Relaxed structures: TaPt

Biaxial strain was applied to TaPt in the (100) plane. Positive strain is tensile. The atoms and the rest of the lattice relaxed, so that the only stress is the imposed one.

TaPt (P4/nmm), relaxed in MS-B86bl (VASP):
{"group": "P4/nmm", "origin": 2, "cell": {"a": 3.338, "c": 5.912}, "sites": [["Pt", "2c", 0.25, 0.25, 0.3659], ["Ta", "2c", 0.25, 0.25, 0.8512]]}

TaPt (P4/nmm), relaxed in optB88-vdW (CP2K):
{"group": "P4/nmm", "origin": 2, "cell": {"a": 3.369, "c": 5.978}, "sites": [["Pt", "2c", 0.25, 0.25, 0.3626], ["Ta", "2c", 0.25, 0.25, 0.8515]]}

TaPt (P4/nmm), -3% biaxial strain in the (100) plane, relaxed in r2SCAN (our DFT code):
{"group": "Pmmn", "origin": 2, "cell": {"a": 3.245, "b": 3.488, "c": 5.791}, "sites": [["Pt", "2b", 0.25, 0.75, 0.6349], ["Ta", "2b", 0.25, 0.75, 0.1485]]}

TaPt (P4/nmm), -3% biaxial strain in the (100) plane, relaxed in PBEsol (our DFT code):
{"group": "Pmmn", "origin": 2, "cell": {"a": 3.234, "b": 3.481, "c": 5.736}, "sites": [["Pt", "2b", 0.25, 0.75, 0.6342], ["Ta", "2b", 0.25, 0.75, 0.1474]]}

TaPt (P4/nmm), -3% biaxial strain in the (100) plane, relaxed in r2SCAN+D3(BJ) (our DFT code):
{"group": "Pmmn", "origin": 2, "cell": {"a": 3.232, "b": 3.473, "c": 5.763}, "sites": [["Pt", "2b", 0.25, 0.75, 0.6346], ["Ta", "2b", 0.25, 0.75, 0.1479]]}

TaPt (P4/nmm), -3% biaxial strain in the (100) plane, relaxed in MS-B86bl (VASP):
{"group": "Pmmn", "origin": 2, "cell": {"a": 3.238, "b": 3.483, "c": 5.735}, "sites": [["Pt", "2b", 0.25, 0.75, 0.6335], ["Ta", "2b", 0.25, 0.75, 0.148]]}

TaPt (P4/nmm), -3% biaxial strain in the (100) plane, relaxed in HSE06 (our DFT code):
{"group": "Pmmn", "origin": 2, "cell": {"a": 3.234, "b": 3.471, "c": 5.803}, "sites": [["Pt", "2b", 0.25, 0.75, 0.6335], ["Ta", "2b", 0.25, 0.75, 0.149]]}

TaPt (P4/nmm), -3% biaxial strain in the (100) plane, relaxed in optB88-vdW (CP2K):
{"group": "Pmmn", "origin": 2, "cell": {"a": 3.268, "b": 3.517, "c": 5.799}, "sites": [["Pt", "2b", 0.25, 0.75, 0.6363], ["Ta", "2b", 0.25, 0.75, 0.1481]]}

TaPt (P4/nmm), -1.5% biaxial strain in the (100) plane, relaxed in r2SCAN (our DFT code):
{"group": "Pmmn", "origin": 2, "cell": {"a": 3.295, "b": 3.414, "c": 5.88}, "sites": [["Pt", "2b", 0.25, 0.75, 0.6354], ["Ta", "2b", 0.25, 0.75, 0.1488]]}

TaPt (P4/nmm), -1.5% biaxial strain in the (100) plane, relaxed in PBEsol (our DFT code):
{"group": "Pmmn", "origin": 2, "cell": {"a": 3.284, "b": 3.405, "c": 5.824}, "sites": [["Pt", "2b", 0.25, 0.75, 0.6344], ["Ta", "2b", 0.25, 0.75, 0.1478]]}

TaPt (P4/nmm), -1.5% biaxial strain in the (100) plane, relaxed in r2SCAN+D3(BJ) (our DFT code):
{"group": "Pmmn", "origin": 2, "cell": {"a": 3.282, "b": 3.399, "c": 5.852}, "sites": [["Pt", "2b", 0.25, 0.75, 0.635], ["Ta", "2b", 0.25, 0.75, 0.1482]]}

TaPt (P4/nmm), -1.5% biaxial strain in the (100) plane, relaxed in MS-B86bl (VASP):
{"group": "Pmmn", "origin": 2, "cell": {"a": 3.288, "b": 3.408, "c": 5.824}, "sites": [["Pt", "2b", 0.25, 0.75, 0.6336], ["Ta", "2b", 0.25, 0.75, 0.1484]]}

TaPt (P4/nmm), -1.5% biaxial strain in the (100) plane, relaxed in HSE06 (our DFT code):
{"group": "Pmmn", "origin": 2, "cell": {"a": 3.284, "b": 3.4, "c": 5.893}, "sites": [["Pt", "2b", 0.25, 0.75, 0.6342], ["Ta", "2b", 0.25, 0.75, 0.1492]]}

TaPt (P4/nmm), -1.5% biaxial strain in the (100) plane, relaxed in optB88-vdW (CP2K):
{"group": "Pmmn", "origin": 2, "cell": {"a": 3.319, "b": 3.442, "c": 5.888}, "sites": [["Pt", "2b", 0.25, 0.75, 0.6368], ["Ta", "2b", 0.25, 0.75, 0.1483]]}

TaPt (P4/nmm), +1.5% biaxial strain in the (100) plane, relaxed in r2SCAN (our DFT code):
{"group": "Pmmn", "origin": 2, "cell": {"a": 3.28, "b": 3.396, "c": 6.059}, "sites": [["Pt", "2b", 0.25, 0.75, 0.6371], ["Ta", "2b", 0.25, 0.75, 0.1491]]}

TaPt (P4/nmm), +1.5% biaxial strain in the (100) plane, relaxed in PBEsol (our DFT code):
{"group": "Pmmn", "origin": 2, "cell": {"a": 3.266, "b": 3.384, "c": 6.002}, "sites": [["Pt", "2b", 0.25, 0.75, 0.6356], ["Ta", "2b", 0.25, 0.75, 0.1483]]}

TaPt (P4/nmm), +1.5% biaxial strain in the (100) plane, relaxed in r2SCAN+D3(BJ) (our DFT code):
{"group": "Pmmn", "origin": 2, "cell": {"a": 3.266, "b": 3.381, "c": 6.031}, "sites": [["Pt", "2b", 0.25, 0.75, 0.6365], ["Ta", "2b", 0.25, 0.75, 0.1486]]}

TaPt (P4/nmm), +1.5% biaxial strain in the (100) plane, relaxed in MS-B86bl (VASP):
{"group": "Pmmn", "origin": 2, "cell": {"a": 3.271, "b": 3.388, "c": 6.001}, "sites": [["Pt", "2b", 0.25, 0.75, 0.6348], ["Ta", "2b", 0.25, 0.75, 0.1491]]}

TaPt (P4/nmm), +1.5% biaxial strain in the (100) plane, relaxed in HSE06 (our DFT code):
{"group": "Pmmn", "origin": 2, "cell": {"a": 3.266, "b": 3.384, "c": 6.072}, "sites": [["Pt", "2b", 0.25, 0.75, 0.636], ["Ta", "2b", 0.25, 0.75, 0.1492]]}

TaPt (P4/nmm), +1.5% biaxial strain in the (100) plane, relaxed in optB88-vdW (CP2K):
{"group": "Pmmn", "origin": 2, "cell": {"a": 3.3, "b": 3.42, "c": 6.068}, "sites": [["Pt", "2b", 0.25, 0.75, 0.6382], ["Ta", "2b", 0.25, 0.75, 0.1485]]}

TaPt (P4/nmm), +3% biaxial strain in the (100) plane, relaxed in r2SCAN (our DFT code):
{"group": "Pmmn", "origin": 2, "cell": {"a": 3.211, "b": 3.446, "c": 6.149}, "sites": [["Pt", "2b", 0.25, 0.75, 0.6381], ["Ta", "2b", 0.25, 0.75, 0.1489]]}

TaPt (P4/nmm), +3% biaxial strain in the (100) plane, relaxed in PBEsol (our DFT code):
{"group": "Pmmn", "origin": 2, "cell": {"a": 3.195, "b": 3.434, "c": 6.09}, "sites": [["Pt", "2b", 0.25, 0.75, 0.6363], ["Ta", "2b", 0.25, 0.75, 0.1485]]}

TaPt (P4/nmm), +3% biaxial strain in the (100) plane, relaxed in r2SCAN+D3(BJ) (our DFT code):
{"group": "Pmmn", "origin": 2, "cell": {"a": 3.197, "b": 3.431, "c": 6.12}, "sites": [["Pt", "2b", 0.25, 0.75, 0.6374], ["Ta", "2b", 0.25, 0.75, 0.1485]]}

TaPt (P4/nmm), +3% biaxial strain in the (100) plane, relaxed in MS-B86bl (VASP):
{"group": "Pmmn", "origin": 2, "cell": {"a": 3.2, "b": 3.438, "c": 6.09}, "sites": [["Pt", "2b", 0.25, 0.75, 0.6355], ["Ta", "2b", 0.25, 0.75, 0.1492]]}

TaPt (P4/nmm), +3% biaxial strain in the (100) plane, relaxed in HSE06 (our DFT code):
{"group": "Pmmn", "origin": 2, "cell": {"a": 3.202, "b": 3.434, "c": 6.162}, "sites": [["Pt", "2b", 0.25, 0.75, 0.6368], ["Ta", "2b", 0.25, 0.75, 0.149]]}

TaPt (P4/nmm), +3% biaxial strain in the (100) plane, relaxed in optB88-vdW (CP2K):
{"group": "Pmmn", "origin": 2, "cell": {"a": 3.231, "b": 3.47, "c": 6.157}, "sites": [["Pt", "2b", 0.25, 0.75, 0.6391], ["Ta", "2b", 0.25, 0.75, 0.1484]]}

TaPt (P4/nmm), +3% biaxial strain in the (100) plane, other dimensions held, relaxed in r2SCAN (our DFT code):
{"group": "Pmmn", "origin": 2, "cell": {"a": 3.345, "b": 3.446, "c": 6.149}, "sites": [["Pt", "2b", 0.25, 0.75, 0.6396], ["Ta", "2b", 0.25, 0.75, 0.1509]]}

TaPt (P4/nmm), +3% biaxial strain in the (100) plane, other dimensions held, relaxed in PBEsol (our DFT code):
{"group": "Pmmn", "origin": 2, "cell": {"a": 3.334, "b": 3.434, "c": 6.09}, "sites": [["Pt", "2b", 0.25, 0.75, 0.6378], ["Ta", "2b", 0.25, 0.75, 0.1503]]}

TaPt (P4/nmm), +3% biaxial strain in the (100) plane, other dimensions held, relaxed in MS-B86bl (VASP):
{"group": "Pmmn", "origin": 2, "cell": {"a": 3.338, "b": 3.438, "c": 6.09}, "sites": [["Pt", "2b", 0.25, 0.75, 0.637], ["Ta", "2b", 0.25, 0.75, 0.1512]]}

TaPt (P4/nmm), +3% biaxial strain in the (100) plane, other dimensions held, relaxed in HSE06 (our DFT code):
{"group": "Pmmn", "origin": 2, "cell": {"a": 3.334, "b": 3.434, "c": 6.162}, "sites": [["Pt", "2b", 0.25, 0.75, 0.6384], ["Ta", "2b", 0.25, 0.75, 0.1508]]}

TaPt (P4/nmm), +3% biaxial strain in the (100) plane, other dimensions held, relaxed in optB88-vdW (CP2K):
{"group": "Pmmn", "origin": 2, "cell": {"a": 3.369, "b": 3.47, "c": 6.157}, "sites": [["Pt", "2b", 0.25, 0.75, 0.6409], ["Ta", "2b", 0.25, 0.75, 0.1503]]}
